Relaxed structures: IrNiGeSi

Films of IrNiGeSi with (100) faces were cut to different thicknesses. Each has the bulk's composition, and bare surfaces. Indices refer to the conventional cell of the ordered crystal (Pmn21). The in-plane lattice was held at the bulk's, and all atoms relaxed.

IrNiGeSi (Pmn21), relaxed in PBE (VASP):
{"group": "Pmn2_1", "cell": {"a": 3.542, "b": 5.35, "c": 6.025}, "sites": [["Ge", "2a", 0, 0.4319, 0.0867], ["Ir", "2a", 0, 0.2408, 0.6977], ["Ni", "2a", 0, 0.7546, 0.8052], ["Si", "2a", 0, 0.9419, 0.4104]]}

The (100) surface of IrNiGeSi (Pmn21), 3.5 Å film, relaxed in PBE (VASP):
8
Lattice="5.3503 0 0 0 6.0258 0 0 0 14.7699" pbc="T T F"
Ge 2.675 3.013 5.911
Si 0 0 6.373
Ni 1.356 1.506 7.385
Ir 3.955 1.506 7.385
Ir 1.395 4.519 7.385
Ni 3.994 4.519 7.385
Si 0 3.013 8.397
Ge 2.675 0 8.859

The (100) surface of IrNiGeSi (Pmn21), 5.3 Å film, relaxed in PBE (VASP):
12
Lattice="5.3503 0 0 0 6.0258 0 0 0 16.5398" pbc="T T F"
Ge 2.322 2.554 6.504
Ir 1.352 4.804 6.521
Si 4.988 0.341 6.663
Ni 4.065 4.266 6.684
Ni 1.305 1.263 8.27
Ir 4.073 1.844 8.27
Si 0.352 3.597 8.27
Ge 2.894 5.523 8.27
Si 4.988 0.341 9.877
Ni 4.065 4.266 9.855
Ge 2.322 2.554 10.036
Ir 1.352 4.804 10.019

The (100) surface of IrNiGeSi (Pmn21), 7.1 Å film, relaxed in PBE (VASP):
16
Lattice="5.3503 0 0 0 6.0258 0 0 0 18.3097" pbc="T T F"
Ge 2.372 2.562 6.341
Ir 1.437 4.8 6.621
Si 5.035 0.28 6.653
Ni 4.101 4.252 6.724
Ni 1.329 1.277 8.142
Ir 4.092 1.828 8.096
Si 0.355 3.585 8.295
Ge 2.968 5.519 8.384
Ge 2.382 2.506 9.925
Si 4.995 0.572 10.015
Ni 4.021 4.29 10.168
Ir 1.258 4.841 10.214
Ni 1.249 1.239 11.586
Ir 3.914 1.787 11.688
Si 0.315 3.293 11.657
Ge 2.978 5.575 11.969
